Relaxed structures: TiNbC2

In TiNbC2, one C atom in 14 was replaced by B, N or P. All runs used one cell of 28 atoms, in which the atoms and the lattice relaxed.

B substituting for C in TiNbC2 (R-3m), 1 in 14, relaxed in r2SCAN (VASP):
{"group": "R3", "cell": {"a": 8.279, "c": 15.276}, "sites": [["B", "3a", 0, 0, 0.9622], ["C", "3a", 0, 0, 0.466], ["C", "9b", 0.0466, 0.2371, 0.6293], ["C", "9b", 0.0483, 0.2385, 0.1327], ["C", "9b", 0.1431, 0.715, 0.4661], ["C", "9b", 0.1431, 0.7139, 0.9626], ["Nb", "3a", 0, 0, 0.7146], ["Nb", "9b", 0.048, 0.2383, 0.3808], ["Nb", "9b", 0.1412, 0.7141, 0.7149], ["Ti", "3a", 0, 0, 0.2147], ["Ti", "9b", 0.0486, 0.2431, 0.88], ["Ti", "9b", 0.1427, 0.7136, 0.2145]]}

B substituting for C in TiNbC2 (R-3m), 1 in 14, relaxed in PBEsol (VASP):
{"group": "R3", "cell": {"a": 8.216, "c": 15.142}, "sites": [["B", "3a", 0, 0, 0.9617], ["C", "3a", 0, 0, 0.4662], ["C", "9b", 0.0468, 0.2373, 0.629], ["C", "9b", 0.0483, 0.2384, 0.1329], ["C", "9b", 0.1431, 0.714, 0.9624], ["C", "9b", 0.1431, 0.7149, 0.4665], ["Nb", "3a", 0, 0, 0.7146], ["Nb", "9b", 0.0476, 0.2382, 0.3808], ["Nb", "9b", 0.1405, 0.7143, 0.7151], ["Ti", "3a", 0, 0, 0.2147], ["Ti", "9b", 0.0485, 0.2435, 0.8798], ["Ti", "9b", 0.1426, 0.7135, 0.2145]]}

N substituting for C in TiNbC2 (R-3m), 1 in 14, relaxed in r2SCAN (VASP):
{"group": "R3", "cell": {"a": 8.244, "c": 15.246}, "sites": [["C", "3a", 0, 0, 0.4659], ["C", "9b", 0.0469, 0.238, 0.1329], ["C", "9b", 0.0484, 0.2391, 0.629], ["C", "9b", 0.1419, 0.7131, 0.4662], ["C", "9b", 0.1424, 0.7147, 0.9626], ["N", "3a", 0, 0, 0.9618], ["Nb", "3a", 0, 0, 0.7137], ["Nb", "9b", 0.0465, 0.2381, 0.3807], ["Nb", "9b", 0.1403, 0.7137, 0.7153], ["Ti", "3a", 0, 0, 0.2143], ["Ti", "9b", 0.0462, 0.2379, 0.8804], ["Ti", "9b", 0.1423, 0.7141, 0.2144]]}

N substituting for C in TiNbC2 (R-3m), 1 in 14, relaxed in PBEsol (VASP):
{"group": "R3", "cell": {"a": 8.179, "c": 15.124}, "sites": [["C", "3a", 0, 0, 0.5338], ["C", "9b", 0.0467, 0.8088, 0.2003], ["C", "9b", 0.0479, 0.8092, 0.7044], ["C", "9b", 0.1423, 0.4287, 0.5335], ["C", "9b", 0.1427, 0.4278, 0.0379], ["N", "3a", 0, 0, 0.0383], ["Nb", "3a", 0, 0, 0.2862], ["Nb", "9b", 0.0472, 0.808, 0.9517], ["Nb", "9b", 0.1422, 0.4285, 0.2859], ["Ti", "3a", 0, 0, 0.7857], ["Ti", "9b", 0.0476, 0.8091, 0.4523], ["Ti", "9b", 0.1424, 0.4291, 0.7861]]}

P substituting for C in TiNbC2 (R-3m), 1 in 14, relaxed in r2SCAN (VASP):
{"group": "R3", "cell": {"a": 8.346, "c": 15.43}, "sites": [["C", "3a", 0, 0, 0.5344], ["C", "9b", 0.0465, 0.8102, 0.7034], ["C", "9b", 0.0513, 0.812, 0.1997], ["C", "9b", 0.143, 0.4309, 0.0375], ["C", "9b", 0.1465, 0.4282, 0.5347], ["Nb", "3a", 0, 0, 0.2867], ["Nb", "9b", 0.0467, 0.7959, 0.9474], ["Nb", "9b", 0.1422, 0.4296, 0.2864], ["P", "3a", 0, 0, 0.0415], ["Ti", "3a", 0, 0, 0.7845], ["Ti", "9b", 0.0449, 0.8089, 0.4515], ["Ti", "9b", 0.1249, 0.4105, 0.7904]]}

P substituting for C in TiNbC2 (R-3m), 1 in 14, relaxed in PBEsol (VASP):
{"group": "R3", "cell": {"a": 8.279, "c": 15.297}, "sites": [["C", "3a", 0, 0, 0.4659], ["C", "9b", 0.0456, 0.236, 0.6291], ["C", "9b", 0.0518, 0.2381, 0.132], ["C", "9b", 0.1433, 0.7133, 0.963], ["C", "9b", 0.1458, 0.7179, 0.4675], ["Nb", "3a", 0, 0, 0.7138], ["Nb", "9b", 0.046, 0.237, 0.3804], ["Nb", "9b", 0.1304, 0.7148, 0.719], ["P", "3a", 0, 0, 0.9577], ["Ti", "3a", 0, 0, 0.2152], ["Ti", "9b", 0.0486, 0.257, 0.8764], ["Ti", "9b", 0.1422, 0.7118, 0.2151]]}
